Crystal record: Eu2Zn11Ga6 (R-3m)

The starting structure is that of Tm2Zn17 (R-3m), with Tm replaced by Eu, and the Zn on one of its sites replaced by Ga.

VASP relaxed the atoms and the lattice in PBE+U, with PBE PAW potentials (Zn, Ga_d, Eu), a 520 eV cutoff, Gaussian smearing of 0.1 eV, U = 6 eV on Eu f and 4×4×4 k-points along the computed cell's own vectors. The spins are collinear and spin–orbit coupling is left out, so no moment has an orbital part. An atom's moment is the part within a sphere round it, so the atoms' moments needn't add up to the cell's. In a test, a search of spin orders like the one below ended with antiparallel spins for three in four known antiferromagnets, and with parallel ones for seven in eight ferromagnets.

Computing times, on virtual CPUs of a shared server
Method | k-points | Work | Runs | Total CPU time
PBE+U (VASP) | 4×4×4 | 1 cell of 19 atoms, relaxed | 6 | 26 h
A total includes any relaxation, mostly from another method's geometry, and further runs for band edges, spin states, other properties or references, whose cells and meshes can differ.

The PBE+U formation energy is against the pure elements, each relaxed by the same method, and has no fitted corrections. In a test on known compounds, such values lay typically 0.05 eV per atom from measured enthalpies, and over 0.18 in one case of ten. It doesn't show whether the crystal is stable against other compounds.

The crystal is trigonal (R-3m). Its 19-atom cell in fractional coordinates:
a, b, c = 7.02, 7.02, 7.02 Å; α, β, γ = 84.58°, 84.58°, 84.58°
Zn 0.0975 0.0975 0.0975
Zn 0.9025 0.9025 0.9025
Zn 0 0 0.5
Zn 0.5 0 0
Zn 0 0.5 0
Zn 0.7162 0.2838 0
Zn 0 0.7162 0.2838
Zn 0.2838 0 0.7162
Zn 0.2838 0.7162 0
Zn 0 0.2838 0.7162
Zn 0.7162 0 0.2838
Ga 0.3538 0.3538 0.8475
Ga 0.3538 0.8475 0.3538
Ga 0.6462 0.1525 0.6462
Ga 0.6462 0.6462 0.1525
Ga 0.1525 0.6462 0.6462
Ga 0.8475 0.3538 0.3538
Eu 0.6599 0.6599 0.6599
Eu 0.3401 0.3401 0.3401

Spin moments in μB, in the same order of atoms:
PBE+U: 0.00 0.00 0.00 0.00 0.00 0.00 0.00 0.00 0.00 0.00 0.00 0.00 0.00 0.00 0.00 0.00 0.00 6.72 −6.72

Net spin moment of the 19-atom cell: PBE+U gives 0.00 μB
Formation energy: PBE+U gives −0.182 eV/atom
Volume: PBE+U gives 17.98 Å³ per atom

In PBE+U the state given has antiparallel spins that cancel, and no gap or one of under 0.1 eV. Its spins started with sizes of 7 μB on Eu. The crystal was first relaxed from a start with parallel spins, and one other pattern of signs was then tried at that geometry. That lay 1 meV per atom of Eu below the first state, so it was relaxed in its turn and is the one given. The first had parallel spins, with a net moment of 14.11 μB for this cell. So small a difference leaves the true order open. The relaxation kept the symmetry of the atoms and their starting spins. Any distortions of under 0.02 Å were then averaged out.